Relaxed structures: Cu6Sn5

Biaxial strain was applied to Cu6Sn5 in the (001) plane. Positive strain is tensile. The atoms and the rest of the lattice relaxed, so that the only stress is the imposed one.

Cu6Sn5 (C2/c), -1% biaxial strain in the (001) plane, relaxed in PBEsol (VASP):
{"group": "C2/c", "cell": {"a": 10.784, "b": 7.188, "c": 9.878, "beta": 98.74}, "sites": [["Cu", "4a", 0, 0, 0], ["Cu", "4e", 0, 0.1621, 0.25], ["Cu", "8f", 0.1015, 0.4727, 0.203], ["Cu", "8f", 0.1935, 0.0035, 0.8905], ["Sn", "4e", 0, 0.1998, 0.75], ["Sn", "8f", 0.1071, 0.3383, 0.4711], ["Sn", "8f", 0.2142, 0.1538, 0.142]]}

Cu6Sn5 (C2/c), +1% biaxial strain in the (001) plane, relaxed in PBEsol (VASP):
{"group": "C2/c", "cell": {"a": 11.002, "b": 7.333, "c": 9.708, "beta": 98.92}, "sites": [["Cu", "4a", 0, 0, 0], ["Cu", "4e", 0, 0.1599, 0.25], ["Cu", "8f", 0.1012, 0.4725, 0.2038], ["Cu", "8f", 0.1935, 0.0042, 0.8904], ["Sn", "4e", 0, 0.2005, 0.75], ["Sn", "8f", 0.1087, 0.3364, 0.4714], ["Sn", "8f", 0.2138, 0.1574, 0.1429]]}

Cu6Sn5 (C2/c), +2% biaxial strain in the (001) plane, relaxed in PBEsol (VASP):
{"group": "C2/c", "cell": {"a": 11.111, "b": 7.406, "c": 9.618, "beta": 98.93}, "sites": [["Cu", "4a", 0, 0, 0], ["Cu", "4e", 0, 0.159, 0.25], ["Cu", "8f", 0.1012, 0.4729, 0.2045], ["Cu", "8f", 0.1934, 0.0046, 0.8904], ["Sn", "4e", 0, 0.2008, 0.75], ["Sn", "8f", 0.1096, 0.3352, 0.4717], ["Sn", "8f", 0.2134, 0.1597, 0.1434]]}

Cu6Sn5 (C2/c), +2% biaxial strain in the (001) plane, other dimensions held, relaxed in PBEsol (VASP):
{"group": "C2/c", "cell": {"a": 11.111, "b": 7.406, "c": 9.795, "beta": 99.05}, "sites": [["Cu", "4a", 0, 0, 0], ["Cu", "4e", 0, 0.1606, 0.25], ["Cu", "8f", 0.1013, 0.4733, 0.2041], ["Cu", "8f", 0.1934, 0.0044, 0.8907], ["Sn", "4e", 0, 0.1997, 0.75], ["Sn", "8f", 0.1087, 0.3363, 0.4712], ["Sn", "8f", 0.2132, 0.1579, 0.1433]]}
